Relaxed structures: Sr2HgSn

Superlattices of Sr2HgSn and Ba2HgSn were built with (001) interfaces. Each has n planes of Sr and then n of Ba, and n was varied. Each stands free: its atoms and lattice relaxed, so the two kinds of layer share one in-plane lattice. The two pure crystals are given unstrained, in the same structure.

Sr2HgSn (P4/mmm), relaxed in PBEsol (GPAW):
{"group": "P4/mmm", "cell": {"a": 5.618, "c": 3.964}, "sites": [["Hg", "1c", 0.5, 0.5, 0], ["Sn", "1a", 0, 0, 0], ["Sr", "2e", 0, 0.5, 0.5]]}

BaSrHgSn (P4/mmm), 1 + 1 superlattice, relaxed in PBEsol (GPAW):
{"group": "P4/mmm", "cell": {"a": 5.753, "c": 8.092}, "sites": [["Ba", "2f", 0, 0.5, 0], ["Hg", "2h", 0.5, 0.5, 0.2645], ["Sn", "2g", 0, 0, 0.2725], ["Sr", "2e", 0, 0.5, 0.5]]}

BaSrHgSn (P4/mmm), 2 + 2 superlattice, relaxed in r2SCAN (VASP):
{"group": "P4/mmm", "cell": {"a": 5.817, "c": 16.541}, "sites": [["Ba", "4i", 0, 0.5, 0.1312], ["Hg", "1c", 0.5, 0.5, 0], ["Hg", "1d", 0.5, 0.5, 0.5], ["Hg", "2h", 0.5, 0.5, 0.2627], ["Sn", "1a", 0, 0, 0], ["Sn", "1b", 0, 0, 0.5], ["Sn", "2g", 0, 0, 0.27], ["Sr", "4i", 0, 0.5, 0.381]]}

BaSrHgSn (P4/mmm), 2 + 2 superlattice, relaxed in PBEsol (GPAW):
{"group": "P4/mmm", "cell": {"a": 5.725, "c": 16.331}, "sites": [["Ba", "4i", 0, 0.5, 0.1314], ["Hg", "1c", 0.5, 0.5, 0], ["Hg", "1d", 0.5, 0.5, 0.5], ["Hg", "2h", 0.5, 0.5, 0.2634], ["Sn", "1a", 0, 0, 0], ["Sn", "1b", 0, 0, 0.5], ["Sn", "2g", 0, 0, 0.2692], ["Sr", "4i", 0, 0.5, 0.381]]}

Ba2HgSn (P4/mmm), unstable to distortion according to a learned potential, relaxed in PBEsol (GPAW):
{"group": "P4/mmm", "cell": {"a": 5.895, "c": 4.133}, "sites": [["Ba", "2e", 0, 0.5, 0.5], ["Hg", "1c", 0.5, 0.5, 0], ["Sn", "1a", 0, 0, 0]]}
